Relaxed structures: CsUF6

In CsUF6, every Cs atom was replaced by Na, K, Rb or Tl. Each began in the structure of CsUF6, and the atoms and the lattice relaxed within its symmetry.

CsUF6 (R-3), spin-polarized, relaxed in PBEsol (VASP):
{"group": "R-3", "cell": {"a": 8.039, "c": 8.307}, "sites": [["Cs", "3a", 0, 0, 0], ["F", "18f", 0.0542, 0.2281, 0.6496], ["U", "3b", 0, 0, 0.5]]}

CsUF6 (R-3), spin-polarized, relaxed in SOGGA (VASP):
{"group": "R-3", "cell": {"a": 8.05, "c": 8.306}, "sites": [["Cs", "3a", 0, 0, 0], ["F", "18f", 0.0549, 0.2278, 0.6494], ["U", "3b", 0, 0, 0.5]]}

CsUF6 (R-3), spin-polarized, relaxed in PBEsol+U (VASP):
{"group": "R-3", "cell": {"a": 8.052, "c": 8.356}, "sites": [["Cs", "3a", 0, 0, 0], ["F", "18f", 0.0518, 0.2293, 0.6514], ["U", "3b", 0, 0, 0.5]]}

CsUF6 (R-3), spin-polarized, relaxed in r2SCAN (VASP):
{"group": "R-3", "cell": {"a": 7.975, "c": 8.243}, "sites": [["Cs", "3a", 0, 0, 0], ["F", "18f", 0.0446, 0.2272, 0.6517], ["U", "3b", 0, 0, 0.5]]}

CsUF6 (R-3), spin-polarized, relaxed in revM06 (VASP):
{"group": "R-3", "cell": {"a": 7.872, "c": 8.098}, "sites": [["Cs", "3a", 0, 0, 0], ["F", "18f", 0.0401, 0.2276, 0.6544], ["U", "3b", 0, 0, 0.5]]}

CsUF6 (R-3), spin-polarized, relaxed in HSE06 (VASP):
{"group": "R-3", "cell": {"a": 8.183, "c": 8.581}, "sites": [["Cs", "3a", 0, 0, 0], ["F", "18f", 0.059, 0.2258, 0.6441], ["U", "3b", 0, 0, 0.5]]}

KUF6 (R-3), spin-polarized, relaxed in PBEsol (VASP):
{"group": "R-3", "cell": {"a": 7.603, "c": 7.861}, "sites": [["F", "18f", 0.0587, 0.2396, 0.6607], ["K", "3a", 0, 0, 0], ["U", "3b", 0, 0, 0.5]]}

KUF6 (R-3), spin-polarized, relaxed in HSE06 (VASP):
{"group": "R-3", "cell": {"a": 7.701, "c": 8.107}, "sites": [["F", "18f", 0.0623, 0.2383, 0.6544], ["K", "3a", 0, 0, 0], ["U", "3b", 0, 0, 0.5]]}

RbUF6 (R-3), spin-polarized, relaxed in PBEsol (VASP):
{"group": "R-3", "cell": {"a": 7.784, "c": 8.023}, "sites": [["F", "18f", 0.0565, 0.2346, 0.6564], ["Rb", "3a", 0, 0, 0], ["U", "3b", 0, 0, 0.5]]}

RbUF6 (R-3), spin-polarized, relaxed in HSE06 (VASP):
{"group": "R-3", "cell": {"a": 7.904, "c": 8.292}, "sites": [["F", "18f", 0.0615, 0.233, 0.6501], ["Rb", "3a", 0, 0, 0], ["U", "3b", 0, 0, 0.5]]}

TlUF6 (R-3), spin-polarized, relaxed in PBEsol (VASP):
{"group": "R-3", "cell": {"a": 7.746, "c": 7.976}, "sites": [["F", "18f", 0.0561, 0.2364, 0.6565], ["Tl", "3a", 0, 0, 0], ["U", "3b", 0, 0, 0.5]]}

TlUF6 (R-3), spin-polarized, relaxed in SOGGA (VASP):
{"group": "R-3", "cell": {"a": 7.752, "c": 7.957}, "sites": [["F", "18f", 0.0564, 0.236, 0.6567], ["Tl", "3a", 0, 0, 0], ["U", "3b", 0, 0, 0.5]]}

TlUF6 (R-3), spin-polarized, relaxed in PBEsol+U (VASP):
{"group": "R-3", "cell": {"a": 7.753, "c": 8.026}, "sites": [["F", "18f", 0.0537, 0.2376, 0.6586], ["Tl", "3a", 0, 0, 0], ["U", "3b", 0, 0, 0.5]]}

TlUF6 (R-3), spin-polarized, relaxed in r2SCAN (VASP):
{"group": "R-3", "cell": {"a": 7.691, "c": 7.919}, "sites": [["F", "18f", 0.0492, 0.236, 0.6589], ["Tl", "3a", 0, 0, 0], ["U", "3b", 0, 0, 0.5]]}

TlUF6 (R-3), spin-polarized, relaxed in revM06 (VASP):
{"group": "R-3", "cell": {"a": 7.64, "c": 7.857}, "sites": [["F", "18f", 0.0434, 0.2347, 0.6602], ["Tl", "3a", 0, 0, 0], ["U", "3b", 0, 0, 0.5]]}

TlUF6 (R-3), spin-polarized, relaxed in HSE06 (VASP):
{"group": "R-3", "cell": {"a": 7.913, "c": 8.43}, "sites": [["F", "18f", 0.0618, 0.2339, 0.6466], ["Tl", "3a", 0, 0, 0], ["U", "3b", 0, 0, 0.5]]}
